Relaxed structures: MgSnN2

The outermost plane of Sn on both faces of a (100) film of MgSnN2 was replaced by Si, Ge or Pb. The film has 24 atoms in its cell. They relaxed, at the in-plane lattice that an earlier step gave it.

A (100) film of MgSnN2, about 9 Å thick ({10-10} on the underlying hexagonal axes), relaxed in PBEsol:
24
Lattice="6.8847 0 0 0 5.4771 0 0 0 19.9182" pbc="T T F"
N 2.617 0.666 6.488
N 6.04 0.656 6.649
Mg 2.607 2.63 6.688
Sn 6.04 2.626 6.793
Sn 0.976 0.043 7.4
Mg 4.257 0.016 7.425
N 0.878 3.429 7.454
N 4.317 3.411 7.521
N 0.866 0.627 9.45
N 4.293 0.656 9.504
Mg 0.857 2.726 9.525
Sn 4.313 2.728 9.531
N 2.591 3.395 10.414
Sn 2.571 5.467 10.387
Mg 6.028 5.465 10.394
N 6.019 3.366 10.468
N 2.568 0.672 12.398
N 6.006 0.69 12.464
Mg 2.627 2.754 12.494
Sn 5.909 2.782 12.518
Sn 0.845 5.365 13.125
Mg 4.277 5.368 13.23
N 0.845 3.394 13.269
N 4.268 3.405 13.43

A (100) film of MgSnN2, about 9 Å thick ({10-10} on the underlying hexagonal axes), with Si for the outermost Sn, relaxed in PBEsol:
24
Lattice="6.8847 0 0 0 5.4771 0 0 0 19.9408" pbc="T T F"
N 2.6 0.636 6.649
Mg 2.605 2.627 6.763
N 6.02 0.977 6.882
Si 6.041 2.619 7.116
Sn 0.88 0.04 7.424
N 0.659 3.398 7.367
Mg 4.31 0.01 7.475
N 4.526 3.351 7.489
N 0.844 0.582 9.477
Mg 0.842 2.678 9.499
Sn 4.341 2.685 9.544
N 4.299 0.612 9.6
N 2.586 3.351 10.34
Sn 2.544 5.423 10.397
Mg 6.043 5.417 10.442
N 6.04 3.32 10.464
N 2.359 0.612 12.452
Mg 2.574 2.748 12.466
Sn 6.004 2.778 12.517
N 6.226 0.66 12.573
Si 0.844 5.358 12.825
N 0.865 3.715 13.059
Mg 4.28 5.365 13.178
N 4.285 3.375 13.292

A (100) film of MgSnN2, about 9 Å thick ({10-10} on the underlying hexagonal axes), with Ge for the outermost Sn, relaxed in PBEsol:
24
Lattice="6.8847 0 0 0 5.4771 0 0 0 19.9408" pbc="T T F"
N 2.608 0.64 6.585
Mg 2.613 2.62 6.724
N 6.021 0.866 6.793
Ge 6.048 2.611 7.033
Sn 0.919 0.043 7.416
N 0.757 3.408 7.401
Mg 4.286 0.011 7.459
N 4.445 3.373 7.502
N 0.852 0.602 9.468
Mg 0.85 2.7 9.514
Sn 4.33 2.706 9.545
N 4.297 0.633 9.565
N 2.588 3.371 10.375
Sn 2.555 5.444 10.396
Mg 6.035 5.439 10.426
N 6.033 3.341 10.472
N 2.44 0.635 12.439
N 6.128 0.67 12.54
Mg 2.598 2.75 12.482
Sn 5.966 2.782 12.525
Ge 0.836 5.35 12.908
N 0.864 3.604 13.148
Mg 4.272 5.359 13.217
N 4.277 3.379 13.356

A (100) film of MgSnN2, about 9 Å thick ({10-10} on the underlying hexagonal axes), with Pb for the outermost Sn, relaxed in PBEsol:
24
Lattice="6.8847 0 0 0 5.4771 0 0 0 19.9408" pbc="T T F"
N 2.616 0.682 6.486
N 6.04 0.551 6.605
Pb 6.032 2.649 6.609
Mg 2.603 2.641 6.702
Sn 0.984 0.043 7.417
Mg 4.247 0.021 7.44
N 0.913 3.437 7.499
N 4.271 3.431 7.555
N 0.867 0.636 9.453
N 4.291 0.66 9.51
Mg 0.849 2.729 9.534
Sn 4.32 2.733 9.535
N 2.594 3.399 10.431
Sn 2.565 5.471 10.406
Mg 6.036 5.467 10.407
N 6.018 3.374 10.487
N 2.614 0.692 12.385
N 5.972 0.699 12.441
Mg 2.637 2.76 12.501
Sn 5.901 2.782 12.524
Mg 4.281 5.38 13.239
N 0.844 3.289 13.336
Pb 0.853 5.388 13.332
N 4.269 3.421 13.455
